Relaxed structures: Ti3VGe4Si4

One point defect at a time was put into Ti3VGe4Si4: Ge vacancy (next to 3 Ge, 2 Si, 2 Ti and 3 V); Si-on-Ge antisite (next to 3 Ge, 2 Si, 2 Ti and 3 V); H interstitial. The perfect cell has 36 atoms. Its lattice was held, and the atoms relaxed.

Ti3VGe4Si4 (C2), relaxed in r2SCAN:
{"group": "C2", "cell": {"a": 4.853, "b": 8.364, "c": 8.582, "beta": 90.07}, "sites": [["Ge", "2b", 0, 0.1669, 0.5], ["Ge", "2b", 0, 0.8364, 0.5], ["Ge", "4c", 0.2436, 0.5847, 0.7511], ["Si", "2a", 0, 0.3377, 0], ["Si", "2a", 0, 0.667, 0], ["Si", "4c", 0.2427, 0.4127, 0.2488], ["Ti", "2a", 0, 0.999, 0], ["Ti", "4c", 0.2498, 0.2501, 0.7523], ["V", "2b", 0, 0.498, 0.5]]}

Ti3VGe4Si4 (C2), relaxed in PBEsol:
{"group": "C2", "cell": {"a": 4.829, "b": 8.296, "c": 8.56, "beta": 90.04}, "sites": [["Ge", "2b", 0, 0.1679, 0.5], ["Ge", "2b", 0, 0.8354, 0.5], ["Ge", "4c", 0.2444, 0.5836, 0.751], ["Si", "2a", 0, 0.3363, 0], ["Si", "2a", 0, 0.6683, 0], ["Si", "4c", 0.2436, 0.4139, 0.2488], ["Ti", "2a", 0, 0.9992, 0], ["Ti", "4c", 0.2499, 0.2498, 0.7523], ["V", "2b", 0, 0.4983, 0.5]]}

A neutral Ge vacancy (next to 3 Ge, 2 Si, 2 Ti and 3 V) in Ti3VGe4Si4 (C2), 36-atom cell, relaxed in r2SCAN:
35
Lattice="0 8.3644 0 -7.2799 4.1822 -0.0043 2.4318 -4.1822 8.5831" pbc="T T T"
Si 0.003 2.774 0.026
Ti -7.277 4.19 0
Ti -2.427 4.179 -0.001
Si -4.838 5.55 0.003
Si -2.427 6.99 -0.001
Si -2.427 9.694 -0.001
Ti -1.215 2.117 2.138
Ge -3.715 3.452 2.146
Si -6.027 4.926 2.132
Si -1.199 4.906 2.14
Ti -3.64 6.267 2.143
Ti -6.053 10.442 2.079
Ge -1.205 7.646 2.169
Ge -6.082 7.711 2.157
Si -3.61 9.1 2.196
Ge 0.002 1.374 4.284
Ge -2.642 2.63 4.26
V -0.068 4.139 4.289
V -4.851 4.333 4.288
Ge -2.423 5.557 4.297
Ge 0.221 6.813 4.32
Ge -4.851 7.175 4.288
V -2.354 8.321 4.291
Ge 1.294 -0.73 6.435
Si -1.223 0.724 6.44
Ti 1.219 2.085 6.437
Ge -1.216 3.464 6.411
Si -3.674 4.926 6.444
Si 1.189 4.918 6.384
Ti -1.207 6.299 6.442
Ge -3.619 7.711 6.419
Ti -3.648 2.078 6.497
Si 2.417 1.368 8.577
Ti -2.424 4.19 8.576
Si -2.424 6.957 8.555

A neutral Ge vacancy (next to 3 Ge, 2 Si, 2 Ti and 3 V) in Ti3VGe4Si4 (C2), 36-atom cell, relaxed in PBEsol:
35
Lattice="0 8.2959 0 -7.2436 4.1479 -0.0025 2.4176 -4.1479 8.5604" pbc="T T T"
Si -0.001 2.738 0.022
Ti -2.415 4.145 -0.001
Ti -7.242 4.153 -0.001
Si -4.816 5.517 0.001
Si -2.415 6.923 -0.001
Si -2.415 9.624 -0.001
Ti -1.211 2.098 2.133
Ge -3.69 3.438 2.138
Si -6.003 4.874 2.127
Si -1.197 4.856 2.135
Ti -3.624 6.22 2.138
Ge -6.057 7.648 2.148
Ti -6.02 10.357 2.083
Ge -1.196 7.593 2.165
Si -3.604 9.019 2.2
Ge 0.002 1.37 4.274
Ge -2.627 2.608 4.251
V -0.068 4.105 4.275
V -4.828 4.29 4.278
Ge -2.414 5.518 4.285
Ge 0.215 6.756 4.308
Ge -4.828 7.123 4.278
V -2.343 8.253 4.283
Ge 1.278 -0.71 6.421
Si -1.215 0.708 6.424
Ti 1.212 2.072 6.421
Ge -1.216 3.445 6.394
Si -3.652 4.874 6.429
Si 1.193 4.871 6.359
Ti -1.2 6.246 6.426
Ge -3.599 7.648 6.408
Ti -3.636 2.061 6.473
Si -2.41 6.886 8.536
Si 2.405 1.369 8.557
Ti -2.413 4.153 8.557

A neutral Si-on-Ge antisite (next to 3 Ge, 2 Si, 2 Ti and 3 V) in Ti3VGe4Si4 (C2), 36-atom cell, relaxed in r2SCAN:
36
Lattice="0 8.3644 0 -7.2799 4.1822 -0.0043 2.4318 -4.1822 8.5831" pbc="T T T"
Ti -0.004 0.009 0.002
Ti -2.427 4.194 -0.001
Si -2.427 6.975 -0.001
Si -7.277 9.723 0.001
Si -2.427 9.709 -0.001
Si -4.853 11.149 0
Ti -1.214 2.09 2.125
Ge -3.669 3.475 2.132
Si -6.03 4.91 2.132
Si -1.176 4.913 2.137
Ti -3.641 6.273 2.121
Ge -6.094 7.654 2.128
Ge -1.246 7.659 2.147
Ti -6.056 10.448 2.136
Si -3.632 9.11 2.163
V -2.445 0.026 4.294
Ge 0.004 1.371 4.291
Ge -2.449 2.768 4.283
V -4.851 4.181 4.288
V 0.024 4.209 4.286
Ge -2.425 5.553 4.289
Ge -4.851 6.998 4.288
Ge 0.027 6.95 4.297
Si -4.851 9.712 4.288
Ge 1.248 -0.707 6.448
Si -1.246 0.731 6.443
Ti -3.646 2.084 6.439
Ge -1.176 3.477 6.433
Si -3.671 4.91 6.444
Si 1.21 4.928 6.418
Ge -3.607 7.654 6.448
Ti 1.22 2.09 6.459
Ti -1.207 6.272 6.455
Si 2.431 -1.397 8.58
Si -2.424 1.359 8.575
Ti -2.417 4.191 8.578

A neutral Si-on-Ge antisite (next to 3 Ge, 2 Si, 2 Ti and 3 V) in Ti3VGe4Si4 (C2), 36-atom cell, relaxed in PBEsol:
36
Lattice="0 8.2959 0 -7.2436 4.1479 -0.0025 2.4176 -4.1479 8.5604" pbc="T T T"
Ti -0.004 0.007 0.001
Ti -2.415 4.157 -0.001
Si -2.415 6.906 -0.001
Si -2.415 9.642 -0.001
Si -7.241 9.655 0.003
Si -4.829 11.047 0.001
Ti -1.208 2.076 2.12
Ge -3.648 3.456 2.128
Si -6.005 4.86 2.127
Si -1.175 4.863 2.131
Ti -3.623 6.224 2.117
Ge -6.061 7.601 2.125
Ge -1.237 7.605 2.142
Ti -6.027 10.366 2.132
Si -3.617 9.024 2.156
V -2.432 0.022 4.284
Ge 0.002 1.368 4.28
Ge -2.436 2.739 4.273
V -4.828 4.144 4.278
V 0.021 4.17 4.275
Ge -2.414 5.516 4.279
Ge -4.828 6.928 4.278
Ge 0.024 6.887 4.285
Si -4.828 9.646 4.278
Ge 1.236 -0.692 6.431
Si -1.236 0.715 6.428
Ti -3.629 2.07 6.424
Ti 1.212 2.076 6.441
Ge -1.175 3.457 6.417
Si -3.65 4.86 6.429
Si 1.205 4.876 6.402
Ti -1.203 6.224 6.438
Ge -3.594 7.601 6.432
Si 2.417 -1.397 8.557
Si -2.414 1.359 8.554
Ti -2.407 4.155 8.557

A neutral H interstitial in Ti3VGe4Si4 (C2), 36-atom cell, relaxed in r2SCAN:
37
Lattice="0 8.3644 0 -7.2799 4.1822 -0.0043 2.4318 -4.1822 8.5831" pbc="T T T"
Ti -0.002 0.021 0.04
Si -2.459 1.404 0.08
Si -4.868 2.792 0.058
Si -0.007 2.808 0.063
Ti -2.437 4.19 0.06
Si -4.886 5.511 0.06
Si 0.01 5.506 0.065
Si -2.549 6.872 0.07
Ti -4.861 8.37 0.053
Ti -1.224 2.087 2.186
Ge -3.689 3.471 2.192
Si -6.055 4.919 2.204
Si -1.186 4.91 2.199
Ti -3.672 6.259 2.204
Ge -6.109 7.649 2.196
Ge -1.274 7.639 2.162
Si -3.617 9.088 2.187
Ti -6.084 10.455 2.181
Ge -0.02 -1.381 4.335
V -2.433 0.014 4.336
Ge -2.444 2.782 4.34
V -4.864 4.203 4.344
Ge -2.434 5.545 4.348
Ge -4.847 9.727 4.32
Ge -0.018 1.367 4.354
V -0.008 4.208 4.353
Ge -4.873 6.976 4.361
Ge 1.237 -0.69 6.501
Si -1.268 0.722 6.503
Ti -3.657 2.078 6.508
Ti 1.2 2.075 6.528
Ge -1.217 3.468 6.483
Si -3.678 4.912 6.497
Si 1.181 5.057 6.463
Ti -1.214 6.261 6.513
Ge -3.596 7.639 6.488
H 1.056 3.608 7.56

A neutral H interstitial in Ti3VGe4Si4 (C2), 36-atom cell, relaxed in PBEsol:
37
Lattice="0 8.2959 0 -7.2436 4.1479 -0.0025 2.4176 -4.1479 8.5604" pbc="T T T"
Ti -0.002 0.017 0.041
Si -2.444 1.392 0.076
Si -4.844 2.756 0.057
Si -0.009 2.771 0.061
Ti -2.426 4.15 0.06
Si -4.866 5.476 0.062
Si 0.008 5.476 0.064
Si -2.539 6.803 0.076
Ti -4.836 8.298 0.054
Ti -1.219 2.071 2.18
Ge -3.667 3.45 2.187
Si -6.031 4.866 2.2
Si -1.186 4.858 2.192
Ti -3.655 6.209 2.2
Ge -6.075 7.595 2.19
Ge -1.263 7.585 2.159
Si -3.603 9.002 2.18
Ti -6.054 10.372 2.176
Ge -0.019 -1.378 4.325
V -2.422 0.012 4.326
Ge -0.019 1.367 4.343
Ge -2.43 2.754 4.33
V -4.839 4.166 4.334
V -0.008 4.17 4.34
Ge -2.423 5.509 4.338
Ge -4.85 6.911 4.349
Ge -4.821 9.66 4.306
Si 1.181 5.008 6.439
Ge 1.225 -0.671 6.483
Si -1.259 0.709 6.488
Ti -3.638 2.067 6.49
Ti 1.193 2.064 6.511
Ge -1.21 3.453 6.468
Si -3.657 4.864 6.482
Ti -1.209 6.215 6.496
Ge -3.588 7.588 6.472
H 1.034 3.577 7.557
